Relaxed structures: HfGe3O8

One point defect at a time was put into HfGe3O8: O vacancy (site 4 of 4); Hf vacancy; Li interstitial. The perfect cell has 48 atoms. Its lattice was held, and the atoms relaxed.

A neutral O vacancy (site 4 of 4) in HfGe3O8 (P2/m), 48-atom cell, relaxed in r2SCAN:
47
Lattice="4.511 -5.9275 0.0126 4.511 5.9275 0.0126 -4.4859 0 9.0596" pbc="T T T"
Ge 4.493 3.009 0.04
Ge 4.493 5.882 0.04
O 3.664 -1.482 0.844
O 3.655 -4.464 0.857
O 3.655 1.5 0.857
O 3.692 4.446 0.867
O 5.86 -2.983 1.325
O 1.411 0.003 1.301
O 5.86 0.02 1.325
O 5.922 2.961 1.314
Ge 2.279 -1.482 2.127
Ge 2.274 1.493 2.126
Ge 6.785 1.471 2.139
Ge 6.391 -1.482 2.508
O 3.151 -2.941 2.998
O -1.449 0.022 3.042
O 3.151 -0.023 2.998
O 3.062 2.941 3.054
O 1.01 -1.482 3.537
O 0.991 1.483 3.54
O 5.502 1.48 3.553
Hf 0.019 -0.011 4.499
Hf 4.53 2.974 4.511
Hf 4.511 0.032 4.565
Hf 0 2.932 4.552
O -0.938 -1.482 5.518
O 3.588 -1.482 5.511
O -0.928 1.51 5.517
O 3.583 1.454 5.53
O 5.983 -0.006 6.036
O 1.472 2.97 6.024
O 1.443 -2.965 6.061
O 1.443 0.001 6.061
Ge -2.213 -1.482 6.918
Ge 2.269 -1.482 6.943
Ge -2.242 1.489 6.933
Ge 2.269 1.475 6.946
O -1.341 -2.978 7.751
O -1.341 0.014 7.751
O 3.155 -0.005 7.766
O -1.356 2.969 7.754
O 0.877 -4.468 8.209
O 0.874 -1.482 8.204
O 0.877 1.504 8.209
O 0.914 4.446 8.18
Ge 0.038 -2.979 9.065
Ge 0.038 0.015 9.065

A neutral O vacancy (site 4 of 4) in HfGe3O8 (P2/m), 48-atom cell, relaxed in PBEsol:
47
Lattice="4.5249 -5.9415 0.0116 4.5249 5.9415 0.0116 -4.5019 0 9.077" pbc="T T T"
Ge 4.505 3.018 0.041
Ge 4.505 5.895 0.041
O 3.682 -1.485 0.848
O 3.67 -4.473 0.859
O 3.67 1.503 0.859
O 3.699 4.456 0.88
O 5.884 -2.993 1.325
O 1.419 0.001 1.306
O 5.884 0.022 1.325
O 5.944 2.97 1.318
Ge 2.289 -1.485 2.135
Ge 2.282 1.494 2.134
Ge 6.807 1.476 2.145
Ge 6.409 -1.485 2.513
O 3.167 -2.946 3.007
O 3.167 -0.025 3.007
O -1.448 0.029 3.054
O 3.077 2.941 3.066
O 1.01 -1.485 3.552
O 0.992 1.488 3.556
O 5.517 1.483 3.567
Hf 0.017 -0.011 4.504
Hf 4.542 2.982 4.516
Hf 4.523 0.035 4.574
Hf -0.002 2.935 4.562
O -0.939 -1.485 5.519
O 3.604 -1.485 5.511
O -0.927 1.514 5.522
O 3.598 1.456 5.534
O 5.998 -0.008 6.038
O 1.474 2.979 6.026
O 1.442 -2.973 6.064
O 1.442 0.002 6.064
Ge -2.223 -1.485 6.928
Ge 2.272 -1.485 6.949
Ge -2.253 1.492 6.944
Ge 2.271 1.478 6.955
O -1.351 -2.984 7.763
O -1.351 0.013 7.763
O 3.157 -0.006 7.779
O -1.368 2.977 7.767
O 0.87 -4.482 8.22
O 0.868 -1.485 8.213
O 0.87 1.511 8.22
O 0.906 4.456 8.194
Ge 0.037 -2.986 9.082
Ge 0.037 0.016 9.082

A neutral Hf vacancy in HfGe3O8 (P2/m), 48-atom cell, spin-polarized, relaxed in r2SCAN:
{"group": "C2/m", "cell": {"a": 9.022, "b": 11.855, "c": 10.109, "beta": 116.18}, "sites": [["Ge", "4e", 0.25, 0.25, 0], ["Ge", "4i", 0.2496, 0, 0.997], ["Ge", "8j", 0.1108, 0.3724, 0.2369], ["Ge", "8j", 0.1204, 0.123, 0.2349], ["Hf", "2d", 0, 0.5, 0.5], ["Hf", "4h", 0, 0.2273, 0.5], ["O", "4i", 0.0241, 0, 0.8633], ["O", "4i", 0.0282, 0.5, 0.8577], ["O", "4i", 0.2368, 0.5, 0.676], ["O", "4i", 0.2434, 0, 0.6663], ["O", "8j", 0.0262, 0.25, 0.8621], ["O", "8j", 0.0549, 0.3721, 0.3929], ["O", "8j", 0.0582, 0.1243, 0.381], ["O", "8j", 0.2042, 0.3767, 0.0992], ["O", "8j", 0.2049, 0.1259, 0.094], ["O", "8j", 0.2408, 0.2489, 0.6712]]}

A neutral Hf vacancy in HfGe3O8 (P2/m), 48-atom cell, spin-polarized, relaxed in PBEsol (doubtful):
{"group": "C2/m", "cell": {"a": 9.05, "b": 11.883, "c": 10.132, "beta": 116.23}, "sites": [["Ge", "4e", 0.25, 0.25, 0], ["Ge", "4i", 0.2486, 0, 0.9965], ["Ge", "8j", 0.1151, 0.3754, 0.2411], ["Ge", "8j", 0.1203, 0.1242, 0.2357], ["Hf", "2d", 0, 0.5, 0.5], ["Hf", "4h", 0, 0.2266, 0.5], ["O", "4i", 0.0236, 0, 0.8632], ["O", "4i", 0.0306, 0.5, 0.8584], ["O", "4i", 0.2366, 0.5, 0.6751], ["O", "4i", 0.2468, 0, 0.6683], ["O", "8j", 0.0254, 0.2511, 0.8598], ["O", "8j", 0.0519, 0.3708, 0.3938], ["O", "8j", 0.0583, 0.1236, 0.3816], ["O", "8j", 0.203, 0.1261, 0.0936], ["O", "8j", 0.2036, 0.3757, 0.0974], ["O", "8j", 0.2396, 0.2481, 0.6703]]}

A neutral Li interstitial in HfGe3O8 (P2/m), 48-atom cell, relaxed in r2SCAN:
{"group": "C2", "cell": {"a": 9.022, "b": 11.855, "c": 10.109, "beta": 116.18}, "sites": [["Ge", "2a", 0, 0.2489, 0], ["Ge", "2a", 0, 0.499, 0], ["Ge", "2a", 0, 0.749, 0], ["Ge", "2a", 0, 0.9989, 0], ["Ge", "4c", 0.1295, 0.1244, 0.763], ["Ge", "4c", 0.1296, 0.3736, 0.7632], ["Ge", "4c", 0.1355, 0.6219, 0.7692], ["Ge", "4c", 0.1355, 0.876, 0.7692], ["Hf", "4c", 0.2241, 0.7489, 0.4991], ["Hf", "4c", 0.25, 0.9989, 0.5], ["Li", "2b", 0, 0.2499, 0.5], ["O", "4c", 0.0025, 0.7489, 0.3255], ["O", "4c", 0.0104, 0.4992, 0.3278], ["O", "4c", 0.0105, 0.9987, 0.3278], ["O", "4c", 0.0169, 0.249, 0.3282], ["O", "4c", 0.049, 0.1233, 0.9069], ["O", "4c", 0.0491, 0.3746, 0.907], ["O", "4c", 0.0491, 0.6244, 0.9071], ["O", "4c", 0.0491, 0.8735, 0.9071], ["O", "4c", 0.1857, 0.3679, 0.5999], ["O", "4c", 0.1857, 0.13, 0.6], ["O", "4c", 0.192, 0.6205, 0.6124], ["O", "4c", 0.192, 0.8773, 0.6124], ["O", "4c", 0.2221, 0.2489, 0.1414], ["O", "4c", 0.2232, 0.9968, 0.1436], ["O", "4c", 0.2232, 0.5011, 0.1436], ["O", "4c", 0.2255, 0.749, 0.1453]]}

A neutral Li interstitial in HfGe3O8 (P2/m), 48-atom cell, relaxed in PBEsol:
{"group": "C2", "cell": {"a": 9.05, "b": 11.883, "c": 10.132, "beta": 116.23}, "sites": [["Ge", "2a", 0, 0.249, 0], ["Ge", "2a", 0, 0.499, 0], ["Ge", "2a", 0, 0.749, 0], ["Ge", "2a", 0, 0.9989, 0], ["Ge", "4c", 0.1293, 0.3736, 0.7626], ["Ge", "4c", 0.1293, 0.1244, 0.7626], ["Ge", "4c", 0.1352, 0.8761, 0.7688], ["Ge", "4c", 0.1352, 0.6219, 0.7688], ["Hf", "4c", 0.2242, 0.749, 0.4999], ["Hf", "4c", 0.25, 0.499, 0.5], ["Li", "2b", 0, 0.2488, 0.5], ["O", "4c", 0.0029, 0.749, 0.327], ["O", "4c", 0.0111, 0.9986, 0.3289], ["O", "4c", 0.0111, 0.4993, 0.3289], ["O", "4c", 0.0178, 0.249, 0.3287], ["O", "4c", 0.0486, 0.8736, 0.9067], ["O", "4c", 0.0486, 0.6244, 0.9067], ["O", "4c", 0.0488, 0.3746, 0.9068], ["O", "4c", 0.0488, 0.1233, 0.9068], ["O", "4c", 0.1861, 0.1303, 0.5984], ["O", "4c", 0.1861, 0.3676, 0.5984], ["O", "4c", 0.1923, 0.6201, 0.6113], ["O", "4c", 0.1923, 0.8778, 0.6113], ["O", "4c", 0.2228, 0.249, 0.1421], ["O", "4c", 0.2238, 0.5012, 0.1443], ["O", "4c", 0.2238, 0.9968, 0.1443], ["O", "4c", 0.226, 0.749, 0.146]]}
